Relaxed structures: ZrTiGe

In ZrTiGe, every Zr atom was replaced by V, Nb or Ta. Each began in the structure of ZrTiGe, and the atoms and the lattice relaxed within its symmetry.

VTiGe (P-62m), relaxed in PBEsol:
{"group": "P-62m", "cell": {"a": 6.808, "c": 3.316}, "sites": [["Ge", "1a", 0, 0, 0], ["Ge", "2d", "1/3", "2/3", 0.5], ["Ti", "3g", 0, 0.2676, 0.5], ["V", "3f", 0, 0.5848, 0]]}

TaTiGe (P-62m), held on the lattice of ZrTiGe, relaxed in r2SCAN:
{"group": "P-62m", "cell": {"a": 7.095, "c": 3.74}, "sites": [["Ge", "1a", 0, 0, 0], ["Ge", "2d", "1/3", "2/3", 0.5], ["Ta", "3f", 0, 0.5831, 0], ["Ti", "3g", 0, 0.2546, 0.5]]}

TaTiGe (P-62m), held on the lattice of ZrTiGe, relaxed in PBEsol:
{"group": "P-62m", "cell": {"a": 7.046, "c": 3.694}, "sites": [["Ge", "1a", 0, 0, 0], ["Ge", "2d", "1/3", "2/3", 0.5], ["Ta", "3f", 0, 0.5842, 0], ["Ti", "3g", 0, 0.2546, 0.5]]}
